Relaxed structures: In5AlP6

One point defect at a time was put into In5AlP6: P vacancy (site 3 of 4); Al-on-P antisite (site 3 of 4); Al-on-In antisite (site 3 of 3). The perfect cell has 24 atoms. Its lattice was held, and the atoms relaxed.

A neutral P vacancy (site 3 of 4) in In5AlP6 (Pmm2), 24-atom cell, spin-polarized, relaxed in r2SCAN (VASP):
23
Lattice="-4.1209 0 -5.8221 4.1209 0 -5.8221 0 -12.3801 0" pbc="T T T"
In 0 -8.127 -11.6
In 0 -3.837 -11.435
P 0 -10.376 -10.255
P 0 -6.062 -9.969
In -1.947 -2.184 -8.878
In 1.947 -2.184 -8.878
Al -2.079 -6.156 -8.673
Al 2.079 -6.156 -8.673
P -2.04 -0.088 -7.365
P 2.04 -0.088 -7.365
P -2.061 -8.12 -7.319
P 2.061 -8.12 -7.319
P -2.102 -4.21 -7.284
P 2.102 -4.21 -7.284
In 0 -0.021 -5.853
In 0 -8.159 -5.798
In 0 -4.217 -5.841
P 0 -10.3 -4.409
P 0 -2.111 -4.414
P 0 -6.176 -4.166
In -2.06 -10.282 -2.911
In 2.06 -10.282 -2.911
In 0 -0.234 -0.019

A neutral P vacancy (site 3 of 4) in In5AlP6 (Pmm2), 24-atom cell, spin-polarized, relaxed in PBEsol (VASP):
23
Lattice="-4.1085 0 -5.7955 4.1085 0 -5.7955 0 -12.3346 0" pbc="T T T"
In 0 -8.108 -11.526
In 0 -0.25 -11.525
In 0 -3.87 -11.382
P 0 -10.331 -10.171
P 0 -6.05 -9.913
Al -2.084 -6.128 -8.633
Al 2.084 -6.128 -8.633
P -2.063 -8.093 -7.275
P 2.063 -8.093 -7.275
P -2.101 -4.165 -7.266
P 2.101 -4.165 -7.266
P -2.064 -0.104 -7.321
P 2.064 -0.104 -7.321
In 0 -0.019 -5.855
In 0 -8.133 -5.774
In 0 -4.192 -5.836
P 0 -10.267 -4.395
P 0 -2.097 -4.414
P 0 -6.146 -4.166
In -2.182 -2.153 -3.092
In 2.182 -2.153 -3.092
In -2.038 -10.252 -2.88
In 2.038 -10.252 -2.88

A neutral Al-on-P antisite (site 3 of 4) in In5AlP6 (Pmm2), 24-atom cell, spin-polarized, relaxed in r2SCAN (VASP):
24
Lattice="-4.1209 0 -5.8221 4.1209 0 -5.8221 0 -12.3801 0" pbc="T T T"
In 0 -12.256 -11.641
In 0 -4.317 -11.636
Al 0 -2.088 -10.252
P 0 -10.193 -10.211
P 0 -6.245 -9.974
P -2.073 -12.346 -7.315
P 2.073 -12.346 -7.315
P -2.06 -8.118 -7.329
P 2.06 -8.118 -7.329
P -2.069 -4.311 -7.326
P 2.069 -4.311 -7.326
In 0 -12.369 -5.849
In 0 -8.166 -5.824
In 0 -4.239 -5.827
P 0 -10.278 -4.409
P 0 -2.104 -4.423
P 0 -6.202 -4.18
In -2.058 -10.244 -2.929
In 2.058 -10.244 -2.929
Al -2.058 -6.213 -2.907
Al 2.058 -6.213 -2.907
In -1.992 -2.131 -2.843
In 1.992 -2.131 -2.843
In 0 -8.136 -0.028

A neutral Al-on-P antisite (site 3 of 4) in In5AlP6 (Pmm2), 24-atom cell, spin-polarized, relaxed in PBEsol (VASP) (doubtful):
24
Lattice="-4.1085 0 -5.7955 4.1085 0 -5.7955 0 -12.3346 0" pbc="T T T"
In 0 -12.214 -11.587
In 0 -4.3 -11.586
P 0 -10.156 -10.169
Al 0 -2.086 -10.224
P 0 -6.227 -9.934
P -2.065 -12.298 -7.28
P 2.065 -12.298 -7.28
P -2.049 -8.095 -7.292
P 2.049 -8.095 -7.292
P -2.059 -4.29 -7.292
P 2.059 -4.29 -7.292
In 0 -12.327 -5.818
In 0 -8.137 -5.792
In 0 -4.218 -5.798
P 0 -10.243 -4.383
P 0 -2.096 -4.395
P 0 -6.177 -4.163
In -2.055 -10.207 -2.915
In 2.055 -10.207 -2.915
Al -2.054 -6.19 -2.898
Al 2.054 -6.19 -2.898
In -1.996 -2.12 -2.822
In 1.996 -2.12 -2.822
In 0 -8.104 -0.039

A neutral Al-on-In antisite (site 3 of 3) in In5AlP6 (Pmm2), 24-atom cell, relaxed in r2SCAN (VASP):
24
Lattice="-4.1209 0 -5.8221 4.1209 0 -5.8221 0 -12.3801 0" pbc="T T T"
Al 0 -8.166 -11.621
In 0 -4.268 -11.642
P 0 -10.148 -10.275
P 0 -2.099 -10.254
P 0 -6.326 -10.048
Al -2.066 -6.233 -8.706
Al 2.066 -6.233 -8.706
P -2.054 -12.36 -7.332
P 2.054 -12.36 -7.332
P -2.052 -4.279 -7.343
P 2.052 -4.279 -7.343
P -2.164 -8.113 -7.227
P 2.164 -8.113 -7.227
In 0 -12.378 -5.837
In 0 -8.166 -5.815
In 0 -4.227 -5.817
P 0 -10.281 -4.399
P 0 -2.103 -4.409
P 0 -6.198 -4.17
In -2.062 -10.212 -2.914
In 2.062 -10.212 -2.914
In -2.065 -2.12 -2.924
In 2.065 -2.12 -2.924
In 0 -12.327 -0.016

A neutral Al-on-In antisite (site 3 of 3) in In5AlP6 (Pmm2), 24-atom cell, relaxed in PBEsol (VASP):
24
Lattice="-4.1085 0 -5.7955 4.1085 0 -5.7955 0 -12.3346 0" pbc="T T T"
Al 0 -8.138 -11.57
In 0 -4.25 -11.589
P 0 -10.118 -10.224
P 0 -2.092 -10.207
P 0 -6.299 -10.005
Al -2.057 -6.209 -8.67
Al 2.057 -6.209 -8.67
P -2.048 -12.315 -7.298
P 2.048 -12.315 -7.298
P -2.046 -4.257 -7.306
P 2.046 -4.257 -7.306
P -2.153 -8.089 -7.195
P 2.153 -8.089 -7.195
In 0 -12.333 -5.81
In 0 -8.137 -5.79
In 0 -4.21 -5.79
P 0 -10.243 -4.377
P 0 -2.094 -4.386
P 0 -6.175 -4.155
In -2.057 -10.176 -2.9
In 2.057 -10.176 -2.9
In -2.059 -2.111 -2.91
In 2.059 -2.111 -2.91
In 0 -12.283 -0.015
